Crystal record: Nb2TaMo (Fm-3m)

Nb2TaMo was modelled from Nb2WMo (Fm-3m) by replacing W by Ta.

Method
The geometry is from r2SCAN (our DFT code, 500 eV cutoff) under symmetry constraints. Values from the hybrid HSE06 (our DFT code) follow a separate relaxation.

Computing times, on virtual CPUs of a shared AMD EPYC server
Method | k-points | One run
r2SCAN (our DFT code) | 11×11×11 | 18 s on 1 CPU
MS0 (VASP) | 11×11×11 | not given
rSCAN (GPAW) | 11×11×11 | not given
HSE06 (our DFT code) | 9×9×9 | 25 s on 4 CPUs
One run is the wall time to compute the 4-atom cell from scratch, at fixed geometry with those k-points, plus any analysis of its bands, orbitals and charges, which differs between methods.

The plasma energy is the unscreened one, from the bands' slopes on the Fermi surface, which was sampled on a fine grid of its own, and not on the k-mesh. It is not the plasmon's energy, which is shifted by transitions between bands. Among metals that have been measured, Drude fits to optical data mostly come within 10% of such values for simple and noble metals. They are up to about 40% lower for transition metals and their compounds, and lower still for strongly correlated ones. Spin-orbit coupling can matter with Ta: in tests on metals with 5d elements, it lowered the plasma energy by 5% typically and 17% at most. The resistivity is only the part that phonons cause in a perfect, ordered crystal, by the Boltzmann equation with harmonic phonons and no thermal expansion. In tests, half of 74 compounds measured 1.1 to 2 times r2SCAN's value, or 1.2 to 2.1 times PBEsol's, in part from their defects. A quarter measured more, carbides often several times as much, and a few about a third less than was computed. Spin-orbit coupling is left out, and can matter with Ta: in tests with Ta, W, Re, Ir and Pt, leaving it out put the resistivity 4 to 36% low. HSE06 tends to make a metal's bands too wide and its moments too large, so a GGA is often nearer to measurement.

Properties
Property | Method and value
Formation energy (eV/atom) | r2SCAN gives −0.042, HSE06 gives −0.039
Volume per atom (Å³) | r2SCAN gives 17.30, HSE06 gives 17.14
Resistivity from phonons at 300 K (mean over directions), in μΩ cm | r2SCAN gives 11.3
Drude plasma energy (mean over directions), in eV | r2SCAN gives 8.50

It has no band gap in r2SCAN, and the states at the Fermi level are mainly Nb d and Ta d. It has none in HSE06 either.

Stability
At 0 K, r2SCAN finds no imaginary vibration in a supercell of 256 atoms.

Structure
The crystal is cubic (Fm-3m). Its primitive cell in POSCAR format:
Nb2TaMo
1.0
0 3.2587 3.2587
3.2587 0 3.2587
3.2587 3.2587 0
Nb Mo Ta
2 1 1
Direct
0.25 0.25 0.25
0.75 0.75 0.75
0.5 0.5 0.5
0 0 0